Computed properties of CaSrO4 (C2/m)

This crystal was modelled from CaMgO4 (P21/c; itself made from MgO2 by substitution) by replacing Mg by Sr.

How was it computed?
Structure relaxed by PBEsol in our DFT code. Also run on that structure: the hybrid HSE06@PBE (GPAW). Relaxed separately: the machine-learned potential MACE-MPA-0+D3(BJ).

Computing times, on virtual CPUs of a shared Intel Xeon (Granite Rapids) server
Method | k-points | One run
PBEsol (our DFT code) | 5×6×5 | 29 s on 1 CPU
r2SCAN+D4 (our DFT code) | 5×6×5 | 46 s on 1 CPU
HSE06@PBE (GPAW) | 3×3×3 | not given
MACE-MPA-0+D3(BJ) | n/a | under 1 s on 1 CPU
One run is the wall time to compute the 12-atom cell from scratch, at fixed geometry with those k-points, plus any analysis of its bands, orbitals and charges, which differs between methods.

The cell's proportions changed by 26% as it relaxed. The HSE06@PBE k-mesh misses a band edge, which was reached by a step of 0.16 eV along the PBEsol bands.

Where are the atoms?
The crystal is monoclinic (C2/m). Its 12-atom cell in POSCAR format:
CaSrO4
1.0
6.1117 0 -0.0024
0 4.7576 0
-0.0082 0 5.5391
O Sr Ca
8 2 2
Direct
0.4093 0 0.911
0.1093 0 0.4427
0.8907 0.5 0.0573
0.5907 0.5 0.589
0.4093 0.5 0.411
0.1093 0.5 0.9427
0.8907 0 0.5573
0.5907 0 0.089
0 0.5 0.5
0 0 0
0.5 0.5 0
0.5 0 0.5

Sr has 8 O at 2.49 to 2.55 Å; Ca has 8 O at 2.34 to 2.49 Å.

What does the calculation predict?
Property | PBEsol | HSE06@PBE | MACE-MPA-0+D3(BJ)
Band gap (eV) | 2.95 | 5.22 | n/a
Formation energy (eV/atom) | −1.987 | n/a | −2.185
Volume per atom (Å³) | 13.42 | n/a | 13.90
Bulk modulus (GPa) | 80 | n/a | 91
Harmonic-mean hole mass (m_e) | 1.29 | n/a | n/a

In PBEsol the valence edge is mainly O p; the conduction edge is mainly O p and Ca d.

What is known of its stability?
At 0 K, PBEsol finds it unstable, with imaginary vibration at the zone centre (down to 35i cm⁻¹).